Computed properties of Na2HgTe2 (P21/m)

This crystal was modelled from In2HgTe2 (P21/m) by replacing In by Na.

Method
The geometry is from PBEsol (420 eV cutoff) under symmetry constraints. Values from the hybrid HSE06 and r2SCAN follow a separate relaxation.

Computing times, on virtual CPUs of a shared AMD EPYC server
Method | k-points | One run
PBEsol | 6×8×3 | 62 s on 1 CPU
r2SCAN | 6×8×3 | 74 s on 1 CPU
HSE06 | 6×8×3 | 1.7 min on 8 CPUs
One run is the wall time to compute the 10-atom cell from scratch, at fixed geometry with those k-points, plus any analysis of its bands, orbitals and charges, which differs between methods.

The cell's proportions changed by 60% as it relaxed. A machine-learned potential finds that this structure, once disturbed, distorts and gains at least 22 meV per atom. PBEsol: This metal's phonons change too much with the k-mesh or smearing to give. HSE06 tends to make a metal's bands too wide and its moments too large, so a GGA is often nearer to measurement. The density of states is a broadened average over interpolated bands, and can be 20% or more from the value at the Fermi level itself.

Structure
The crystal is monoclinic (P21/m). Its primitive cell in POSCAR format:
Na2HgTe2
1.0
6.2705 0 -0.3323
0 3.2137 0
-1.3939 0 13.7464
Na Te Hg
4 4 2
Direct
0.7198 0.75 0.4001
0.2802 0.25 0.5999
0.8831 0.75 0.7935
0.1169 0.25 0.2065
0.219 0.75 0.3969
0.781 0.25 0.6031
0.3955 0.75 0.8247
0.6045 0.25 0.1753
0.2059 0.75 0.0061
0.7941 0.25 0.9939

Properties
Property | PBEsol | HSE06 | r2SCAN
Formation energy (eV/atom) | −0.468 | −0.539 | −0.582
Volume per atom (Å³) | 27.55 | 28.68 | 28.65
Density of states at E_F (states/eV per atom) | 0.28 | 0.19 | 0.30

It has no band gap in PBEsol, and the states at the Fermi level are mainly Te p and Hg s. It has none in HSE06 either. The hybrid HISS in a DFT program has no result, as its relaxation didn't settle in 14 steps. The machine-learned potential PET-OMat-S has no result, as it relaxes the crystal to another structure.

Stability
At 0 K, PBEsol finds a vibration that is very soft or unstable.